Crystal record: SnPt2S2Te4 (C2/m)

SnPt2S2Te4 was modelled from HfPt2S2Se4 (C2/m; itself made from PtSe2 by substitution) by replacing Hf by Sn, then replacing Se by Te.

The geometry is from r2SCAN+D3(BJ) (our DFT code, 500 eV cutoff) under symmetry constraints. Single-point runs followed with LDA (VASP). Values from the hybrid HSE06+D3(BJ) (our DFT code) and rVV10 (our DFT code) follow a separate relaxation.

Computing times, on virtual CPUs of a shared AMD EPYC server
Method | k-points | One run
r2SCAN+D3(BJ) (our DFT code) | 8×8×4 | 2.1 min on 1 CPU
rVV10 (our DFT code) | 8×8×4 | 81 s on 1 CPU
LDA (VASP) | 8×8×4 | not given
r2SCAN+rVV10 (our DFT code) | 8×8×4 | 82 s on 1 CPU
rMS-RPBEl (VASP) | 8×8×4 | not given
HISS+SOC (our DFT code) | 5×5×2 | 5.5 min on 8 CPUs
HSE06+D3(BJ) (our DFT code) | 8×8×4 | 67 s on 8 CPUs
One run is the wall time to compute the 9-atom cell from scratch, at fixed geometry with those k-points, plus any analysis of its bands, orbitals and charges, which differs between methods.

The formation energy's elemental references include the S8 molecule. HSE06+D3(BJ) (our DFT code): In tests on layered crystals, this functional made a layer's own lattice about 1% too small, and put the layers about 3% too close. HSE06+D3(BJ) tends to make a metal's bands too wide and its moments too large, so a GGA is often nearer to measurement. The density of states is a broadened average over interpolated bands, and can be 20% or more from the value at the Fermi level itself.

The crystal is monoclinic, C2/m (No. 12), with a = 13.115 Å, b = 3.947 Å, c = 8.785 Å, β = 99.2°. Its sites are S 4i (0.5099, 0, 0.298); Te 4i (0.1386, 0, 0.020), 4i (0.2131, 0, 0.639); Sn 2c (0, 0, 1/2); Pt 4i (0.3307, 0, 0.174).

At 0 K, r2SCAN+D3(BJ) finds no imaginary vibration at the zone centre.

Formation energy (eV/atom): r2SCAN+D3(BJ) gives −0.434, HSE06+D3(BJ) gives −0.476, rVV10 gives −0.368
Volume per atom (Å³): r2SCAN+D3(BJ) gives 24.94, HSE06+D3(BJ) gives 22.62, rVV10 gives 25.67
Bulk modulus (GPa): rVV10 gives 47
Density of states within 0.4 eV of E_F (states/eV per atom): r2SCAN+D3(BJ) gives 0.24, HSE06+D3(BJ) gives 0.19, rVV10 gives 0.33, LDA gives 0.30
Shear modulus (GPa): rVV10 gives 25

It has no band gap in r2SCAN+D3(BJ), and the states at the Fermi level are mainly Te p and Pt d. It has none in HSE06+D3(BJ) either.